Relaxed structures: Ta4V6GeSi

Biaxial strain was applied to Ta4V6GeSi in the (0001) plane. Positive strain is tensile. The atoms and the rest of the lattice relaxed, so that the only stress is the imposed one.

Ta4V6GeSi (P-3m1), relaxed in PBEsol (VASP):
{"group": "P-3m1", "cell": {"a": 4.896, "c": 8.35}, "sites": [["Ge", "1b", 0, 0, 0.5], ["Si", "1a", 0, 0, 0], ["Ta", "2d", "1/3", "2/3", 0.0619], ["Ta", "2d", "1/3", "2/3", 0.437], ["V", "6i", 0.1718, 0.3435, 0.7522]]}

Ta4V6GeSi (P-3m1), -1% biaxial strain in the (0001) plane, relaxed in r2SCAN (VASP):
{"group": "P-3m1", "cell": {"a": 4.897, "c": 8.434}, "sites": [["Ge", "1b", 0, 0, 0.5], ["Si", "1a", 0, 0, 0], ["Ta", "2d", "1/3", "2/3", 0.0616], ["Ta", "2d", "1/3", "2/3", 0.4371], ["V", "6i", 0.1714, 0.3428, 0.7523]]}

Ta4V6GeSi (P-3m1), -1% biaxial strain in the (0001) plane, relaxed in PBEsol (VASP):
{"group": "P-3m1", "cell": {"a": 4.847, "c": 8.412}, "sites": [["Ge", "1b", 0, 0, 0.5], ["Si", "1a", 0, 0, 0], ["Ta", "2d", "1/3", "2/3", 0.0621], ["Ta", "2d", "1/3", "2/3", 0.4366], ["V", "6i", 0.1714, 0.3427, 0.7522]]}

Ta4V6GeSi (P-3m1), +1% biaxial strain in the (0001) plane, relaxed in r2SCAN (VASP):
{"group": "P-3m1", "cell": {"a": 4.996, "c": 8.296}, "sites": [["Ge", "1b", 0, 0, 0.5], ["Si", "1a", 0, 0, 0], ["Ta", "2d", "1/3", "2/3", 0.0609], ["Ta", "2d", "1/3", "2/3", 0.4383], ["V", "6i", 0.1722, 0.3444, 0.7523]]}

Ta4V6GeSi (P-3m1), +1% biaxial strain in the (0001) plane, relaxed in PBEsol (VASP):
{"group": "P-3m1", "cell": {"a": 4.945, "c": 8.285}, "sites": [["Ge", "1b", 0, 0, 0.5], ["Si", "1a", 0, 0, 0], ["Ta", "2d", "1/3", "2/3", 0.0617], ["Ta", "2d", "1/3", "2/3", 0.4374], ["V", "6i", 0.1722, 0.3443, 0.7522]]}

Ta4V6GeSi (P-3m1), +2% biaxial strain in the (0001) plane, relaxed in r2SCAN (VASP):
{"group": "P-3m1", "cell": {"a": 5.045, "c": 8.218}, "sites": [["Ge", "1b", 0, 0, 0.5], ["Si", "1a", 0, 0, 0], ["Ta", "2d", "1/3", "2/3", 0.0608], ["Ta", "2d", "1/3", "2/3", 0.4387], ["V", "6i", 0.1727, 0.3454, 0.7523]]}

Ta4V6GeSi (P-3m1), +2% biaxial strain in the (0001) plane, relaxed in PBEsol (VASP):
{"group": "P-3m1", "cell": {"a": 4.994, "c": 8.213}, "sites": [["Ge", "1b", 0, 0, 0.5], ["Si", "1a", 0, 0, 0], ["Ta", "2d", "1/3", "2/3", 0.0615], ["Ta", "2d", "1/3", "2/3", 0.4379], ["V", "6i", 0.1726, 0.3452, 0.7522]]}

Ta4V6GeSi (P-3m1), +2% biaxial strain in the (0001) plane, other dimensions held, relaxed in r2SCAN (VASP):
{"group": "P-3m1", "cell": {"a": 5.045, "c": 8.369}, "sites": [["Ge", "1b", 0, 0, 0.5], ["Si", "1a", 0, 0, 0], ["Ta", "2d", "1/3", "2/3", 0.0605], ["Ta", "2d", "1/3", "2/3", 0.4388], ["V", "6i", 0.1723, 0.3446, 0.7524]]}

Ta4V6GeSi (P-3m1), +2% biaxial strain in the (0001) plane, other dimensions held, relaxed in PBEsol (VASP):
{"group": "P-3m1", "cell": {"a": 4.994, "c": 8.35}, "sites": [["Ge", "1b", 0, 0, 0.5], ["Si", "1a", 0, 0, 0], ["Ta", "2d", "1/3", "2/3", 0.0614], ["Ta", "2d", "1/3", "2/3", 0.4378], ["V", "6i", 0.1722, 0.3445, 0.7523]]}
